Relaxed structures: AgZn3InS5

Hydrostatic pressure was applied to AgZn3InS5. The atoms and the lattice relaxed at each pressure.

AgZn3InS5 (P1), relaxed in r2SCAN:
20
Lattice="6.4329 0.0023 -0.0007 0.0072 6.7881 0.0065 0.0093 3.403 9.8246" pbc="T T T"
Zn 3.211 2.32 0.065
S 5.544 2.404 0.13
In 3.217 5.687 1.944
S 2.338 3.337 2.025
Zn 6.383 3.389 2.064
S 5.688 5.612 2.117
S 5.566 2.23 3.92
S 2.331 6.89 3.892
Zn 3.209 2.255 3.984
Zn 6.422 6.826 3.973
Zn 0.031 3.339 5.805
S 5.766 5.592 5.846
S 2.339 3.242 5.865
Ag 3.229 5.611 5.932
S 5.548 9.127 7.705
Zn 3.214 9.082 7.781
In 6.435 6.834 7.879
S 2.473 6.877 8.028
S 2.554 3.493 9.704
Ag 0.025 3.411 9.81

AgZn3InS5 (P1), at 1 GPa, relaxed in r2SCAN:
20
Lattice="6.4062 0.0026 -0.0008 0.0075 6.7549 0.0065 0.0092 3.3866 9.7794" pbc="T T T"
Zn 3.198 2.308 0.067
S 5.52 2.389 0.132
In 3.205 5.658 1.934
S 2.327 3.318 2.017
Zn 6.36 3.371 2.055
S 5.668 5.585 2.106
S 5.541 2.219 3.902
S 2.321 6.856 3.877
Zn 3.198 2.245 3.966
Zn 6.396 6.794 3.955
S 2.328 3.23 5.837
Zn 0.029 3.323 5.776
S 5.74 5.564 5.817
Ag 3.216 5.586 5.907
Zn 3.201 9.04 7.743
S 5.524 9.086 7.67
In 6.409 6.8 7.843
S 2.464 6.844 7.992
S 2.542 3.477 9.656
Ag 0.026 3.392 9.765

AgZn3InS5 (P1), at 1 GPa, relaxed in PBEsol:
20
Lattice="6.3601 0.0012 -0.0012 0.006 6.7006 0.0039 0.0078 3.3556 9.6961" pbc="T T T"
Zn 3.175 2.287 0.061
S 5.484 2.34 0.133
In 3.18 5.614 1.918
S 2.307 3.279 1.997
Zn 6.313 3.341 2.034
S 5.64 5.547 2.064
Zn 3.173 2.229 3.932
S 5.5 2.199 3.872
Zn 6.348 6.735 3.917
S 2.306 6.794 3.872
Zn 0.03 3.296 5.731
S 2.317 3.227 5.79
S 5.671 5.512 5.756
Ag 3.194 5.542 5.851
S 5.487 9.027 7.623
Zn 3.177 8.962 7.676
In 6.361 6.741 7.774
S 2.46 6.774 7.898
S 2.496 3.445 9.568
Ag 0.026 3.363 9.685

AgZn3InS5 (P1), at 2 GPa, relaxed in r2SCAN:
20
Lattice="6.3809 0.003 -0.0009 0.0079 6.7231 0.0067 0.0092 3.3708 9.7363" pbc="T T T"
Zn 3.186 2.297 0.069
S 5.499 2.375 0.134
In 3.193 5.631 1.924
S 2.317 3.299 2.009
Zn 6.338 3.355 2.047
S 5.649 5.56 2.095
Zn 3.186 2.235 3.948
S 5.517 2.209 3.885
S 2.312 6.823 3.864
Zn 6.372 6.764 3.938
Zn 0.028 3.308 5.748
S 2.317 3.218 5.809
S 5.714 5.538 5.789
Ag 3.204 5.562 5.883
S 5.502 9.048 7.636
Zn 3.189 8.999 7.707
In 6.383 6.768 7.809
S 2.457 6.812 7.957
S 2.53 3.462 9.61
Ag 0.028 3.375 9.721

AgZn3InS5 (P1), at 2 GPa, relaxed in PBEsol:
20
Lattice="6.3357 0.0015 -0.0013 0.0063 6.6697 0.0039 0.0077 3.3401 9.6541" pbc="T T T"
Zn 3.163 2.277 0.063
S 5.463 2.327 0.135
In 3.168 5.587 1.909
S 2.297 3.261 1.99
Zn 6.291 3.326 2.026
S 5.621 5.522 2.054
Zn 3.162 2.219 3.915
S 5.478 2.189 3.855
Zn 6.324 6.706 3.9
S 2.297 6.762 3.857
Zn 0.029 3.281 5.704
S 5.647 5.486 5.73
S 2.306 3.214 5.763
Ag 3.182 5.519 5.827
Zn 3.165 8.922 7.641
S 5.465 8.989 7.59
In 6.337 6.71 7.741
S 2.452 6.743 7.864
S 2.486 3.43 9.523
Ag 0.028 3.345 9.643

AgZn3InS5 (P1), at 3 GPa, relaxed in r2SCAN:
20
Lattice="6.3573 0.0035 -0.0011 0.0083 6.6929 0.0068 0.0091 3.356 9.6957" pbc="T T T"
Zn 3.175 2.286 0.07
S 5.478 2.362 0.136
In 3.182 5.605 1.915
S 2.308 3.281 2.001
Zn 6.317 3.34 2.039
S 5.631 5.536 2.085
Zn 3.175 2.226 3.931
S 5.495 2.199 3.868
Zn 6.349 6.735 3.922
S 2.304 6.791 3.851
Zn 0.027 3.294 5.722
S 2.307 3.207 5.784
S 5.691 5.513 5.764
Ag 3.193 5.539 5.861
S 5.48 9.011 7.605
Zn 3.177 8.96 7.673
In 6.36 6.738 7.777
S 2.449 6.782 7.924
S 2.519 3.447 9.567
Ag 0.029 3.358 9.68

AgZn3InS5 (P1), at 3 GPa, relaxed in PBEsol:
20
Lattice="6.3131 0.0018 -0.0015 0.0066 6.6402 0.0039 0.0076 3.3254 9.6145" pbc="T T T"
Zn 3.153 2.267 0.064
S 5.443 2.315 0.136
In 3.158 5.562 1.899
S 2.288 3.244 1.983
Zn 6.27 3.311 2.018
S 5.603 5.498 2.045
S 5.456 2.179 3.839
S 2.288 6.732 3.843
Zn 3.152 2.209 3.898
Zn 6.303 6.677 3.885
S 2.296 3.202 5.738
Zn 0.028 3.266 5.679
S 5.625 5.461 5.705
Ag 3.172 5.496 5.805
Zn 3.154 8.883 7.607
S 5.444 8.953 7.558
In 6.314 6.68 7.71
S 2.445 6.713 7.833
S 2.476 3.415 9.481
Ag 0.03 3.329 9.603

AgZn3InS5 (P1), at 4 GPa, relaxed in r2SCAN:
20
Lattice="6.3353 0.0039 -0.0013 0.0088 6.6642 0.007 0.009 3.3419 9.6573" pbc="T T T"
Zn 3.165 2.276 0.072
S 5.459 2.349 0.137
In 3.172 5.58 1.907
S 2.299 3.265 1.995
Zn 6.298 3.325 2.031
S 5.614 5.513 2.076
S 2.296 6.761 3.838
Zn 3.165 2.216 3.915
S 5.475 2.19 3.852
Zn 6.328 6.707 3.907
Zn 0.026 3.28 5.697
S 5.668 5.489 5.739
S 2.297 3.196 5.759
Ag 3.183 5.518 5.841
Zn 3.166 8.923 7.641
S 5.46 8.977 7.575
In 6.338 6.709 7.747
S 2.442 6.754 7.893
S 2.508 3.433 9.527
Ag 0.031 3.342 9.641

AgZn3InS5 (P1), at 4 GPa, relaxed in PBEsol:
20
Lattice="6.2919 0.0021 -0.0017 0.0069 6.6122 0.004 0.0074 3.3115 9.5771" pbc="T T T"
Zn 3.143 2.258 0.066
S 5.424 2.303 0.138
In 3.148 5.538 1.891
S 2.279 3.229 1.976
Zn 6.251 3.297 2.011
S 5.586 5.476 2.037
S 5.436 2.17 3.823
S 2.28 6.703 3.83
Zn 3.142 2.2 3.883
Zn 6.282 6.65 3.87
S 2.287 3.191 5.714
Zn 0.027 3.252 5.654
S 5.605 5.437 5.682
Ag 3.163 5.475 5.784
S 5.425 8.918 7.528
Zn 3.143 8.847 7.575
In 6.293 6.652 7.681
S 2.437 6.685 7.803
S 2.467 3.402 9.441
Ag 0.032 3.313 9.565
